Computed properties of Ga4Al2P3N3 (Pm)

This crystal was modelled from Ga4Al2P3As3 (Pm; itself made from GaP by substitution) by replacing As by N.

Our DFT code relaxed the cell in PBEsol, with our DFT code's soft PAW datasets, plane waves to 420 eV, Gaussian smearing of 0.02 eV. A copy was also relaxed with the machine-learned potential PET-OMat-S.

Computing times, on virtual CPUs of a shared Intel Xeon (Granite Rapids) server
Method | k-points | One run
PBEsol (our DFT code) | 4×7×3 | 95 s on 1 CPU
SCAN (VASP) | 4×7×3 | not given
PET-OMat-S | n/a | under 1 s on 1 CPU
One run is the wall time to compute the 12-atom cell from scratch, at fixed geometry with those k-points, plus any analysis of its bands, orbitals and charges, which differs between methods.

The formation energy's elemental references include orthorhombic P.

Monoclinic, Pm (No. 6), with a = 6.076 Å, b = 3.491 Å, c = 8.599 Å, β = 90.3°
Al 1b (0.797, 1/2, 0.644), 1a (0.369, 0, 0.657)
P 1b (0.183, 1/2, 0.103), 1a (0.004, 0, 0.739), 1a (0.652, 0, 0.082)
Ga 1a (0.999, 0, 0.005), 1a (0.660, 0, 0.355), 1b (0.498, 1/2, 0.955), 1b (0.173, 1/2, 0.375)
N 1b (0.501, 1/2, 0.723), 1a (0.342, 0, 0.439), 1b (0.823, 1/2, 0.424)

At 0 K, PBEsol finds no imaginary vibration at the zone centre.

Formation energy (eV/atom): PBEsol gives −0.451, PET-OMat-S gives −0.448
Volume per atom (Å³): PBEsol gives 15.20, PET-OMat-S gives 15.66
Bulk modulus (GPa): PBEsol gives 114, PET-OMat-S gives 103
Highest TO phonon at Γ (cm⁻¹): PBEsol gives 674, PET-OMat-S gives 660

It has no band gap in PBEsol. The hybrid r2SCAN0 in our DFT code has no result, as its electronic state failed the program's own checks.